Relaxed structures: Au

In pure Au, a fraction x of the Au atoms was replaced by Rh. Every composition used one cell of 4 atoms, and the atoms and the lattice relaxed.

Au (Fm-3m), relaxed in MS2 (GPAW):
{"group": "Fm-3m", "cell": {"a": 4.096}, "sites": [["Au", "4a", 0, 0, 0]]}

RhAu3 (Pm-3m), relaxed in PBEsol (Quantum ESPRESSO):
{"group": "Pm-3m", "cell": {"a": 4.005}, "sites": [["Au", "3c", 0, 0.5, 0.5], ["Rh", "1a", 0, 0, 0]]}

RhAu3 (Pm-3m), relaxed in LDA (GPAW):
{"group": "Pm-3m", "cell": {"a": 3.999}, "sites": [["Au", "3c", 0, 0.5, 0.5], ["Rh", "1a", 0, 0, 0]]}

RhAu3 (Pm-3m), relaxed in SCAN+rVV10 (VASP):
{"group": "Pm-3m", "cell": {"a": 4.001}, "sites": [["Au", "3c", 0, 0.5, 0.5], ["Rh", "1a", 0, 0, 0]]}

RhAu3 (Pm-3m), relaxed in MS2 (GPAW):
{"group": "Pm-3m", "cell": {"a": 4.024}, "sites": [["Au", "3c", 0, 0.5, 0.5], ["Rh", "1a", 0, 0, 0]]}

RhAu3 (Pm-3m), relaxed in HSE06 (VASP):
{"group": "Pm-3m", "cell": {"a": 4.042}, "sites": [["Au", "3c", 0, 0.5, 0.5], ["Rh", "1a", 0, 0, 0]]}

RhAu (P4/mmm), spin-polarized, relaxed in r2SCAN (VASP):
{"group": "P4/mmm", "cell": {"a": 2.799, "c": 4.025}, "sites": [["Au", "1d", 0.5, 0.5, 0.5], ["Rh", "1a", 0, 0, 0]]}

RhAu (P4/mmm), spin-polarized, relaxed in PBEsol (Quantum ESPRESSO):
{"group": "P4/mmm", "cell": {"a": 2.784, "c": 3.919}, "sites": [["Au", "1d", 0.5, 0.5, 0.5], ["Rh", "1a", 0, 0, 0]]}

RhAu (P4/mmm), spin-polarized, relaxed in LDA (SIESTA):
{"group": "P4/mmm", "cell": {"a": 2.773, "c": 3.875}, "sites": [["Au", "1d", 0.5, 0.5, 0.5], ["Rh", "1a", 0, 0, 0]]}

Rh3Au (Pm-3m), spin-polarized, relaxed in r2SCAN (VASP):
{"group": "Pm-3m", "cell": {"a": 3.895}, "sites": [["Au", "1b", 0.5, 0.5, 0.5], ["Rh", "3d", 0, 0, 0.5]]}

Rh3Au (Pm-3m), spin-polarized, relaxed in PBEsol (Quantum ESPRESSO):
{"group": "Pm-3m", "cell": {"a": 3.859}, "sites": [["Au", "1b", 0.5, 0.5, 0.5], ["Rh", "3d", 0, 0, 0.5]]}

Rh3Au (Pm-3m), spin-polarized, relaxed in LDA (SIESTA):
{"group": "Pm-3m", "cell": {"a": 3.832}, "sites": [["Au", "1b", 0.5, 0.5, 0.5], ["Rh", "3d", 0, 0, 0.5]]}

Rh (Fm-3m), relaxed in SCAN+rVV10 (VASP):
{"group": "Fm-3m", "cell": {"a": 3.774}, "sites": [["Rh", "4a", 0, 0, 0]]}
